Relaxed structures: Ba5Nb4O15

In Ba5Nb4O15, one Nb atom in 4 (6-fold site) was replaced by V or Sn. All runs used one cell of 24 atoms, in which the atoms and the lattice relaxed.

Ba5Nb4O15 (P-3m1), relaxed in N12 (VASP):
{"group": "P-3m1", "cell": {"a": 5.763, "c": 11.713}, "sites": [["Ba", "1a", 0, 0, 0], ["Ba", "2d", "1/3", "2/3", 0.2084], ["Ba", "2d", "1/3", "2/3", 0.5699], ["Nb", "2c", 0, 0, 0.3169], ["Nb", "2d", "1/3", "2/3", 0.8949], ["O", "3e", 0, 0.5, 0], ["O", "6i", 0.1636, 0.3271, 0.3871], ["O", "6i", 0.1694, 0.3389, 0.8081]]}

Ba5Nb4O15 (P-3m1), relaxed in optB88-vdW (SIESTA):
{"group": "P-3m1", "cell": {"a": 5.846, "c": 11.858}, "sites": [["Ba", "1a", 0, 0, 0], ["Ba", "2d", "1/3", "2/3", 0.2086], ["Ba", "2d", "1/3", "2/3", 0.573], ["Nb", "2c", 0, 0, 0.3178], ["Nb", "2d", "1/3", "2/3", 0.8948], ["O", "3e", 0, 0.5, 0], ["O", "6i", 0.1645, 0.329, 0.3884], ["O", "6i", 0.1691, 0.3382, 0.8072]]}

V substituting for Nb (6-fold site) in Ba5Nb4O15 (P-3m1), 1 in 4, relaxed in r2SCAN (VASP):
24
Lattice="5.7779 0.0115 -0.0251 -2.879 5.0096 0.0251 -0.0512 0.0296 11.7716" pbc="T T T"
Ba -2.851 4.99 0.029
Nb 2.941 1.646 1.198
O 1.41 0.881 2.233
O 2.838 3.355 2.233
O 4.273 0.877 2.272
Ba 0.017 3.334 2.429
Nb -2.85 4.989 3.742
O 0.004 1.627 4.564
O -1.436 4.173 4.588
O 1.49 4.199 4.564
Ba 2.927 1.654 5.005
Ba 0.047 3.317 6.708
O 1.429 0.824 7.21
O 2.897 3.366 7.21
O 4.38 0.816 7.269
Nb -2.819 4.972 8.082
Ba 2.907 1.666 9.362
O -0.065 1.835 9.538
O 1.275 4.156 9.538
O -1.472 4.194 9.584
V 0.026 3.329 10.458
O 2.754 0.148 11.735
O 4.145 2.557 11.735
O 1.13 2.692 11.723

V substituting for Nb (6-fold site) in Ba5Nb4O15 (P-3m1), 1 in 4, relaxed in PBEsol (VASP):
24
Lattice="5.724 0.0096 -0.0198 -2.8537 4.9619 0.0198 -0.0406 0.0234 11.6638" pbc="T T T"
Ba -2.828 4.944 0.023
Nb 2.903 1.635 1.176
O 1.394 0.865 2.213
O 2.815 3.327 2.213
O 4.24 0.863 2.256
Ba 0.015 3.303 2.413
Nb -2.83 4.945 3.704
O 0.003 1.629 4.532
O 1.458 4.15 4.532
O -1.415 4.128 4.552
Ba 2.895 1.64 4.966
Ba 0.041 3.288 6.648
O 1.423 0.825 7.138
O 2.864 3.322 7.138
O 4.323 0.816 7.191
Nb -2.803 4.929 8.01
Ba 2.883 1.646 9.269
O -0.052 1.792 9.449
O 1.29 4.116 9.449
O -1.444 4.145 9.488
V 0.032 3.293 10.373
O 2.751 0.112 11.619
O 4.146 2.528 11.619
O 1.169 2.636 11.626

V substituting for Nb (6-fold site) in Ba5Nb4O15 (P-3m1), 1 in 4, relaxed in N12 (VASP):
24
Lattice="5.7409 0.0129 -0.0297 -2.8592 4.9782 0.0297 -0.0606 0.035 11.6847" pbc="T T T"
Ba -2.823 4.954 0.039
Nb 2.924 1.636 1.198
O 1.388 0.881 2.22
O 2.81 3.344 2.22
O 4.241 0.876 2.261
Ba 0.022 3.312 2.415
Nb -2.826 4.956 3.719
O 0.003 1.613 4.53
O 1.484 4.177 4.53
O -1.423 4.146 4.557
Ba 2.919 1.639 4.975
Ba 0.059 3.29 6.638
O 1.42 0.821 7.153
O 4.353 0.811 7.216
O 2.878 3.347 7.153
Nb -2.794 4.938 8.02
Ba 2.893 1.654 9.294
O -0.074 1.825 9.463
O 1.261 4.138 9.463
O -1.48 4.179 9.514
V 0.021 3.312 10.367
O 1.084 2.699 11.644
O 2.709 0.18 11.65
O 4.078 2.551 11.65

V substituting for Nb (6-fold site) in Ba5Nb4O15 (P-3m1), 1 in 4, relaxed in optB88-vdW (SIESTA):
24
Lattice="5.8113 0.0133 -0.0265 -2.8941 5.0394 0.0265 -0.0541 0.0313 11.815" pbc="T T T"
Ba -2.871 5.023 0.032
Nb 2.954 1.66 1.203
O 1.418 0.886 2.252
O 4.304 0.88 2.292
O 2.856 3.377 2.252
Ba 0.012 3.359 2.438
Nb -2.871 5.023 3.77
O 0.003 1.648 4.596
O -1.438 4.196 4.619
O 1.488 4.221 4.596
Ba 2.934 1.671 4.993
Ba 0.038 3.343 6.76
O 1.444 0.836 7.222
O 2.913 3.379 7.222
O 4.394 0.828 7.279
Nb -2.837 5.003 8.102
Ba 2.918 1.68 9.395
O -0.065 1.839 9.562
O -1.48 4.22 9.611
O 1.289 4.184 9.562
V 0.029 3.349 10.493
O 2.772 0.143 11.777
O 4.176 2.576 11.777
O 1.148 2.703 11.767

Sn substituting for Nb (6-fold site) in Ba5Nb4O15 (P-3m1), 1 in 4, spin-polarized, relaxed in r2SCAN (VASP):
24
Lattice="5.8278 0 0 -2.9139 5.047 0 0 0 11.8495" pbc="T T T"
Ba 0 0 0.004
O 2.914 0.03 0.022
O 1.483 2.509 0.022
O 4.345 2.509 0.022
Nb 2.914 1.682 1.256
O 1.485 0.857 2.289
O 4.343 0.857 2.289
O 2.914 3.333 2.289
Ba 0 3.365 2.502
Nb 0 0 3.761
O 0 1.648 4.589
O -1.487 4.223 4.589
O 1.487 4.223 4.589
Ba 2.914 1.682 5.092
Ba 0 3.365 6.78
O 1.425 0.823 7.233
O 4.403 0.823 7.233
O 2.914 3.402 7.233
Nb 0 0 8.106
Ba 2.914 1.682 9.364
O 0 1.657 9.52
O -1.479 4.219 9.52
O 1.479 4.219 9.52
Sn 0 3.365 10.674

Sn substituting for Nb (6-fold site) in Ba5Nb4O15 (P-3m1), 1 in 4, spin-polarized, relaxed in PBEsol (VASP):
24
Lattice="5.788 0 0 -2.894 5.0126 0 0 0 11.7498" pbc="T T T"
O 2.894 0.033 0.032
O 1.475 2.49 0.032
O 4.313 2.49 0.032
Nb 2.894 1.671 1.243
O 1.465 0.846 2.283
O 4.323 0.846 2.283
O 2.894 3.321 2.283
Ba 0 3.342 2.492
Nb 0 0 3.73
O 0 1.65 4.562
O -1.465 4.188 4.562
O 1.465 4.188 4.562
Ba 2.894 1.671 5.054
Ba 0 3.342 6.721
O 1.425 0.823 7.156
O 4.363 0.823 7.156
O 2.894 3.367 7.156
Nb 0 0 8.038
Ba 2.894 1.671 9.263
O 0 1.631 9.434
O -1.482 4.197 9.434
O 1.482 4.197 9.434
Sn 0 3.342 10.568
Ba 0 0 11.74

Sn substituting for Nb (6-fold site) in Ba5Nb4O15 (P-3m1), 1 in 4, spin-polarized, relaxed in N12 (VASP):
24
Lattice="5.7853 0 0 -2.8926 5.0102 0 0 0 11.7587" pbc="T T T"
Ba 0 0 0.002
O 2.893 0.032 0.025
O 1.474 2.489 0.025
O 4.311 2.489 0.025
Nb 2.893 1.67 1.252
O 1.473 0.85 2.272
O 4.313 0.85 2.272
O 2.893 3.31 2.272
Ba 0 3.34 2.483
Nb 0 0 3.733
O 0 1.636 4.551
O -1.476 4.192 4.551
O 1.476 4.192 4.551
Ba 2.893 1.67 5.065
Ba 0 3.34 6.718
O 1.415 0.817 7.177
O 4.37 0.817 7.177
O 2.893 3.376 7.177
Nb 0 0 8.037
Ba 2.893 1.67 9.288
O 0 1.639 9.447
O -1.473 4.191 9.447
O 1.473 4.191 9.447
Sn 0 3.34 10.592

Sn substituting for Nb (6-fold site) in Ba5Nb4O15 (P-3m1), 1 in 4, spin-polarized, relaxed in optB88-vdW (SIESTA):
24
Lattice="5.8758 0 0 -2.9379 5.0886 0 0 0 11.9022" pbc="T T T"
O 2.938 0.04 0.041
O 1.504 2.524 0.041
O 4.372 2.524 0.041
Nb 2.938 1.696 1.273
O 1.493 0.862 2.323
O 4.382 0.862 2.323
O 2.938 3.364 2.323
Ba 0 3.392 2.506
Nb 0 0 3.792
O 0 1.67 4.625
O -1.492 4.254 4.625
O 1.492 4.254 4.625
Ba 2.938 1.696 5.082
Ba 0 3.392 6.838
O 1.443 0.833 7.24
O 4.433 0.833 7.24
O 2.938 3.422 7.24
Nb 0 0 8.119
Ba 2.938 1.696 9.402
O 0 1.651 9.545
O -1.508 4.263 9.545
O 1.508 4.263 9.545
Sn 0 3.392 10.703
Ba 0 0 11.892
